Relaxed structures: TiO2

Films of TiO2 with (010) faces were cut to different thicknesses. Each has the bulk's composition, and bare surfaces. The in-plane lattice was held at the bulk's, and all atoms relaxed.

The (010) surface of TiO2 (Pbca), 4.6 Å film, relaxed in LDA (CP2K):
12
Lattice="5.3902 0 0 0 5.0734 0 0 0 17.2555" pbc="T T F"
O 1.807 2.438 6.696
O 0.889 4.974 6.696
Ti 1.937 0.954 7.702
Ti 0.758 3.491 7.702
O 3.695 0.676 8.247
O 4.39 3.213 8.247
O 1 1.861 9.009
O 1.695 4.397 9.009
Ti 4.632 1.583 9.554
Ti 3.453 4.119 9.554
O 4.502 0.099 10.56
O 3.584 2.636 10.56

The (010) surface of TiO2 (Pbca), 9.3 Å film, relaxed in LDA (CP2K):
24
Lattice="5.3902 0 0 0 5.0734 0 0 0 21.8873" pbc="T T F"
O 1.884 2.29 6.589
O 0.811 4.826 6.589
Ti 1.942 0.817 7.592
Ti 0.753 3.354 7.592
O 3.541 0.887 8.69
O 0.814 1.581 8.727
O 4.544 3.424 8.69
O 1.881 4.118 8.727
Ti 4.73 1.847 9.844
Ti 3.355 4.383 9.844
O 4.81 0.188 10.764
O 3.276 2.725 10.764
O 2.114 0.188 11.124
O 0.581 2.725 11.124
Ti 2.035 1.847 12.043
Ti 0.66 4.383 12.043
O 0.846 0.887 13.197
O 3.509 1.581 13.16
O 1.849 3.424 13.197
O 4.576 4.118 13.16
Ti 4.637 0.817 14.295
Ti 3.449 3.354 14.295
O 4.579 2.29 15.298
O 3.506 4.826 15.298

The (010) surface of TiO2 (Pbca), 13.9 Å film, relaxed in LDA (CP2K):
36
Lattice="5.3902 0 0 0 5.0734 0 0 0 26.5192" pbc="T T F"
O 1.881 2.277 6.632
O 0.814 4.814 6.632
Ti 1.952 0.806 7.633
Ti 0.743 3.343 7.633
O 3.54 0.872 8.742
O 4.545 3.409 8.742
O 0.82 1.562 8.771
O 1.876 4.099 8.771
Ti 4.764 1.862 9.898
Ti 3.321 4.399 9.898
O 4.8 0.179 10.818
O 3.285 2.716 10.818
O 2.118 0.176 11.179
O 0.577 2.713 11.179
Ti 2.131 1.822 12.096
Ti 0.564 4.358 12.096
O 0.8 0.94 13.174
O 1.895 3.477 13.174
O 3.495 1.597 13.345
O 4.59 4.133 13.345
Ti 4.826 0.715 14.423
Ti 3.26 3.252 14.423
O 4.814 2.361 15.34
O 3.272 4.897 15.34
O 2.105 2.357 15.701
O 0.59 4.894 15.701
Ti 2.069 0.675 16.621
Ti 0.626 3.211 16.621
O 3.515 0.974 17.748
O 4.571 3.511 17.748
O 0.845 1.665 17.777
O 1.85 4.201 17.777
Ti 4.647 1.731 18.886
Ti 3.438 4.267 18.886
O 4.576 0.26 19.887
O 3.509 2.796 19.887
